Relaxed structures: CuInW2O8

Biaxial strain was applied to CuInW2O8 in the (001) plane. Positive strain is tensile. The atoms and the rest of the lattice relaxed, so that the only stress is the imposed one.

CuInW2O8 (C2/c), -1% biaxial strain in the (001) plane, relaxed in PBEsol (VASP):
{"group": "C2/c", "cell": {"a": 9.449, "b": 11.52, "c": 5.02, "beta": 91.56}, "sites": [["Cu", "4e", 0, 0.3367, 0.25], ["In", "4e", 0, 0.1607, 0.75], ["O", "8f", 0.1167, 0.312, 0.5954], ["O", "8f", 0.1279, 0.1846, 0.1036], ["O", "8f", 0.1393, 0.4475, 0.0647], ["O", "8f", 0.1451, 0.0512, 0.558], ["W", "8f", 0.2398, 0.4136, 0.7517]]}

CuInW2O8 (C2/c), -0.5% biaxial strain in the (001) plane, relaxed in PBEsol (VASP):
{"group": "C2/c", "cell": {"a": 9.497, "b": 11.578, "c": 4.998, "beta": 91.61}, "sites": [["Cu", "4e", 0, 0.3383, 0.75], ["In", "4e", 0, 0.1613, 0.25], ["O", "8f", 0.1166, 0.3124, 0.0945], ["O", "8f", 0.1283, 0.184, 0.6039], ["O", "8f", 0.1397, 0.448, 0.5632], ["O", "8f", 0.1455, 0.0514, 0.0605], ["W", "8f", 0.24, 0.4135, 0.25]]}

CuInW2O8 (C2/c), +0.5% biaxial strain in the (001) plane, relaxed in PBEsol (VASP):
{"group": "C2/c", "cell": {"a": 9.592, "b": 11.694, "c": 4.959, "beta": 91.67}, "sites": [["Cu", "4e", 0, 0.3414, 0.25], ["In", "4e", 0, 0.1621, 0.75], ["O", "8f", 0.1165, 0.3132, 0.5928], ["O", "8f", 0.1293, 0.1825, 0.1033], ["O", "8f", 0.1406, 0.449, 0.0606], ["O", "8f", 0.1462, 0.0518, 0.564], ["W", "8f", 0.2402, 0.4133, 0.7471]]}

CuInW2O8 (C2/c), +1% biaxial strain in the (001) plane, relaxed in PBEsol (VASP) (doubtful):
{"group": "C2/c", "cell": {"a": 9.64, "b": 11.753, "c": 4.94, "beta": 91.73}, "sites": [["Cu", "4e", 0, 0.3435, 0.25], ["In", "4e", 0, 0.1625, 0.75], ["O", "8f", 0.1165, 0.3136, 0.5918], ["O", "8f", 0.1299, 0.1818, 0.103], ["O", "8f", 0.1411, 0.4496, 0.0591], ["O", "8f", 0.1465, 0.0521, 0.5659], ["W", "8f", 0.2403, 0.4132, 0.7454]]}

CuInW2O8 (C2/c), +1% biaxial strain in the (001) plane, other dimensions held, relaxed in PBEsol (VASP):
{"group": "C2/c", "cell": {"a": 9.64, "b": 11.753, "c": 4.979, "beta": 91.66}, "sites": [["Cu", "4e", 0, 0.3437, 0.25], ["In", "4e", 0, 0.1632, 0.75], ["O", "8f", 0.1167, 0.3141, 0.5932], ["O", "8f", 0.1295, 0.1812, 0.1032], ["O", "8f", 0.1417, 0.4493, 0.0586], ["O", "8f", 0.1467, 0.0527, 0.5657], ["W", "8f", 0.2407, 0.4136, 0.7458]]}
